Relaxed structures: Pd5Se4

In Pd5Se4, one Se atom in 16 (site 1 of 2) was replaced by P, S or I. All runs used one cell of 36 atoms, in which the atoms and the lattice relaxed.

Pd5Se4 (P21/c), relaxed in r2SCAN:
{"group": "P2_1/c", "cell": {"a": 6.672, "b": 4.643, "c": 11.192, "beta": 102.24}, "sites": [["Pd", "2a", 0, 0, 0], ["Pd", "4e", 0.2245, 0.6626, 0.1753], ["Pd", "4e", 0.3295, 0.1705, 0.5032], ["Se", "4e", 0.0865, 0.635, 0.8639], ["Se", "4e", 0.4864, 0.0437, 0.856]]}

Pd5Se4 (P21/c), relaxed in HISS:
{"group": "P2_1/c", "cell": {"a": 6.689, "b": 4.596, "c": 11.08, "beta": 102.55}, "sites": [["Pd", "2a", 0, 0, 0], ["Pd", "4e", 0.2243, 0.6616, 0.1748], ["Pd", "4e", 0.3292, 0.1735, 0.5032], ["Se", "4e", 0.0858, 0.6323, 0.8647], ["Se", "4e", 0.488, 0.0476, 0.8567]]}

P substituting for Se (site 1 of 2) in Pd5Se4 (P21/c), 1 in 16, relaxed in r2SCAN:
36
Lattice="-6.6667 4.6464 0.03 -6.6429 -4.6133 0.0115 4.3477 0.01 10.8933" pbc="T T T"
Pd -4.434 -3.093 0.061
Se -7.504 -2.963 1.474
Se -7.543 1.732 1.477
Se -10.201 -0.176 1.622
Se -3.583 -0.154 1.559
Pd -5.56 -1.537 1.929
Pd -5.566 3.1 1.911
Pd -2.247 0.769 3.54
Pd -8.906 0.795 3.572
Se -4.233 -2.481 3.893
Se -4.264 2.108 3.892
Se -6.937 -0.599 3.989
Se -0.277 -0.633 3.978
Pd -3.348 -0.762 5.446
Pd -3.374 3.843 5.424
Pd 1.02 0.799 5.482
Pd -7.83 2.321 5.509
Pd -1.171 2.323 5.474
Pd -5.657 0.775 5.554
Se -8.749 0.625 6.998
Se -2.031 0.635 6.974
Se -4.766 -2.072 7.054
Se -4.723 2.527 7.055
Pd -0.048 -0.756 7.362
Pd -6.825 -0.801 7.53
Pd -3.388 -3.03 8.989
Pd -3.289 1.666 8.998
Se 1.245 0.239 9.313
Se -1.39 -1.679 9.434
Se -5.381 0.232 9.385
P -1.418 2.963 9.438
Pd 2.18 -1.472 10.841
Pd -8.883 -0.032 10.813
Pd -0.151 1.65 10.834
Pd -4.466 -1.494 10.901
Pd -2.278 0.041 10.898

P substituting for Se (site 1 of 2) in Pd5Se4 (P21/c), 1 in 16, relaxed in PBEsol:
36
Lattice="-6.6187 4.5752 0.0025 -6.5945 -4.5417 -0.0159 4.3609 0.0097 10.8195" pbc="T T T"
Pd -4.407 -3.034 0.04
Se -7.441 -2.918 1.439
Se -7.493 1.71 1.445
Se -3.551 -0.126 1.529
Se -10.118 -0.161 1.563
Pd -5.517 -1.498 1.91
Pd -5.53 3.067 1.899
Pd -8.818 0.797 3.484
Pd -2.21 0.773 3.482
Se -4.185 -2.425 3.844
Se -4.224 2.091 3.846
Se -6.863 -0.586 3.913
Se -0.255 -0.618 3.932
Pd -3.296 -0.735 5.392
Pd 1.044 0.773 5.435
Pd -7.747 2.286 5.428
Pd -1.134 2.287 5.419
Pd -3.324 3.797 5.368
Pd -5.585 0.75 5.478
Se -8.649 0.613 6.909
Se -1.982 0.624 6.917
Se -4.688 -2.056 6.973
Se -4.65 2.469 6.978
Pd -0.018 -0.761 7.318
Pd -6.735 -0.798 7.435
Pd -3.323 -2.998 8.884
Pd -3.244 1.617 8.9
Se 1.262 0.225 9.243
Se -1.344 -1.654 9.341
Se -5.314 0.213 9.282
P -1.376 2.912 9.337
Pd -8.782 -0.03 10.691
Pd -0.109 1.637 10.748
Pd -4.392 -1.485 10.794
Pd 2.193 -1.459 10.766
Pd -2.221 0.041 10.801

S substituting for Se (site 1 of 2) in Pd5Se4 (P21/c), 1 in 16, relaxed in r2SCAN:
36
Lattice="-6.6637 4.631 0.024 -6.6555 -4.6196 0.029 4.3416 -0.0093 10.9056" pbc="T T T"
Pd -6.659 0.003 0.031
Pd -11.115 1.52 0.079
Se -7.515 -2.991 1.475
Se -7.574 1.703 1.509
Se -10.227 -0.216 1.617
Se -3.616 -0.14 1.555
Pd -5.571 -1.564 1.926
Pd -5.588 3.071 1.944
Pd -2.258 0.757 3.54
Pd -8.916 0.756 3.584
Se -4.243 -2.5 3.899
Se -4.268 2.102 3.917
Se -6.938 -0.629 4
Se -0.281 -0.626 3.982
Pd -3.346 -0.778 5.448
Pd -1.165 -2.32 5.477
Pd -10.014 -0.787 5.473
Pd -5.648 0.77 5.546
Pd 1.028 0.788 5.49
Pd -1.167 2.308 5.476
Se -8.713 0.615 6.995
Se -2.047 0.627 6.979
Se -4.732 -2.105 7.06
Se -4.728 2.509 7.07
Pd -0.064 -0.757 7.378
Pd -6.748 -0.774 7.459
Pd -3.388 -3.072 9.013
Pd -3.345 1.617 9.054
Se 1.244 0.222 9.335
Se -1.406 -1.698 9.449
Se -5.357 0.216 9.379
S -1.428 2.933 9.444
Pd -4.486 -1.544 10.904
Pd 2.141 -1.503 10.882
Pd -0.184 1.58 10.9
Pd -2.277 4.559 10.863

S substituting for Se (site 1 of 2) in Pd5Se4 (P21/c), 1 in 16, relaxed in PBEsol:
36
Lattice="-6.6159 4.5647 -0.0049 -6.6071 -4.5526 0.0014 4.3562 -0.011 10.816" pbc="T T T"
Pd -6.612 0.003 0.004
Pd -11.032 1.51 0.032
Se -7.451 -2.956 1.437
Se -3.588 -0.115 1.52
Se -7.52 1.684 1.47
Se -10.144 -0.202 1.561
Pd -5.531 -1.529 1.905
Pd -5.549 3.038 1.922
Pd -8.832 0.758 3.492
Pd -2.222 0.762 3.471
Se -4.201 -2.449 3.845
Se -6.871 -0.618 3.92
Se -0.261 -0.611 3.932
Se -4.23 2.081 3.862
Pd -1.132 -2.287 5.416
Pd -9.922 -0.767 5.378
Pd -3.3 -0.752 5.383
Pd 1.049 0.765 5.438
Pd -1.135 2.272 5.416
Pd -5.585 0.741 5.47
Se -8.62 0.602 6.895
Se -2.002 0.612 6.911
Se -4.663 -2.087 6.972
Se -4.658 2.453 6.982
Pd -0.035 -0.762 7.324
Pd -6.679 -0.782 7.387
Pd -3.319 -3.041 8.893
Pd -3.273 1.586 8.932
Se 1.268 0.208 9.248
Se -1.352 -1.677 9.343
Se -5.276 0.199 9.269
S -1.372 2.889 9.319
Pd -2.208 4.484 10.735
Pd -4.409 -1.54 10.787
Pd 2.164 -1.487 10.789
Pd -0.139 1.577 10.777

I substituting for Se (site 1 of 2) in Pd5Se4 (P21/c), 1 in 16, relaxed in r2SCAN:
36
Lattice="-6.6773 4.6542 0.0473 -6.7098 -4.6998 0.0573 4.322 0.0037 10.9635" pbc="T T T"
Pd -4.549 -3.144 0.073
Pd -6.715 -0.028 0.071
Pd -0.09 0.085 0.117
Pd -4.438 1.428 0.168
Se -7.655 -2.917 1.618
Se -7.59 1.657 1.596
Se -3.558 -0.297 1.655
Se -10.32 -0.233 1.661
Pd -5.613 -1.596 1.983
Pd -5.599 3.065 1.994
Pd -8.957 0.721 3.645
Pd -2.262 0.741 3.608
Se -4.243 2.137 3.945
Se -4.302 -2.59 3.955
Se -0.264 -0.627 3.994
Se -6.955 -0.647 4.062
Pd -7.865 -2.364 5.535
Pd -10.048 -0.82 5.542
Pd -3.378 -0.839 5.459
Pd -5.634 0.816 5.525
Pd 1.025 0.785 5.527
Pd -7.843 2.328 5.525
Se -2.083 0.608 6.938
Se -8.737 0.639 7.016
Se -4.753 -2.172 7.1
Se -4.769 2.541 7.088
Pd -0.103 -0.762 7.421
Pd -6.718 -0.739 7.352
Pd -3.488 -3.109 9.125
Pd -3.555 1.467 9.069
Se -5.523 0.178 9.442
Se 1.249 0.164 9.42
Se -1.51 -1.701 9.514
I -1.478 2.954 9.499
Pd -4.603 -1.544 11.003
Pd -4.573 3.057 11.015

I substituting for Se (site 1 of 2) in Pd5Se4 (P21/c), 1 in 16, relaxed in PBEsol:
36
Lattice="-6.6248 4.5881 0.0113 -6.6566 -4.6324 0.0222 4.3453 0.0021 10.8652" pbc="T T T"
Pd -4.499 -3.085 0.042
Pd -6.653 -0.026 0.03
Pd -0.08 0.084 0.11
Pd -4.391 1.419 0.136
Se -7.511 1.635 1.548
Se -7.588 -2.869 1.571
Se -3.509 -0.287 1.618
Se -10.219 -0.21 1.586
Pd -5.563 -1.559 1.95
Pd -5.543 3.038 1.954
Pd -8.865 0.725 3.54
Pd -2.223 0.743 3.537
Se -4.258 -2.542 3.888
Se -0.246 -0.62 3.941
Se -4.196 2.123 3.878
Se -6.885 -0.638 3.977
Pd -7.786 -2.33 5.441
Pd -1.137 -2.294 5.419
Pd -9.955 -0.793 5.434
Pd -3.338 -0.817 5.384
Pd -5.567 0.792 5.433
Pd 1.036 0.76 5.471
Se -8.651 0.628 6.913
Se -2.045 0.592 6.867
Se -4.686 -2.155 6.995
Se -4.698 2.495 6.983
Pd -6.646 -0.739 7.269
Pd -0.078 -0.763 7.368
Pd -3.453 1.438 8.919
Pd -3.399 -3.081 8.974
Se 1.295 0.14 9.323
Se -5.421 0.164 9.309
Se -1.437 -1.684 9.387
I -1.402 2.907 9.384
Pd -4.505 -1.536 10.855
Pd -4.465 2.993 10.868

I substituting for Se (site 1 of 2) in Pd5Se4 (P21/c), 1 in 16, relaxed in HISS:
36
Lattice="-6.6987 4.6044 0.0694 -6.7369 -4.6574 0.0719 4.3066 0.015 10.837" pbc="T T T"
Pd -4.593 -3.139 0.08
Pd -6.76 -0.025 0.099
Pd -0.115 0.093 0.129
Pd -4.473 1.396 0.179
Se -7.691 -2.859 1.616
Se -3.595 -0.318 1.639
Se -7.637 1.651 1.608
Se -10.388 -0.263 1.666
Pd -5.64 -1.588 1.971
Pd -5.639 3.016 1.989
Pd -8.986 0.697 3.641
Pd -2.272 0.728 3.584
Se -4.311 -2.589 3.93
Se -0.267 -0.6 3.949
Se -4.249 2.097 3.936
Se -6.974 -0.615 4.046
Pd -3.388 -0.852 5.404
Pd -5.705 -3.866 5.534
Pd -7.882 -2.336 5.479
Pd -10.073 -0.833 5.514
Pd -5.65 0.826 5.494
Pd -7.862 2.308 5.479
Se -2.078 0.598 6.83
Se -8.753 0.622 6.945
Se -4.782 -2.138 7.027
Se -4.798 2.534 7.031
Pd -6.751 -0.744 7.29
Pd -0.112 -0.743 7.33
Pd -3.617 1.456 8.991
Pd -3.539 -3.066 9.056
Se 1.226 0.195 9.33
Se -1.568 -1.679 9.432
Se -5.586 0.199 9.36
I -1.551 2.925 9.435
Pd -4.669 -1.494 10.9
Pd -4.637 3.049 10.919
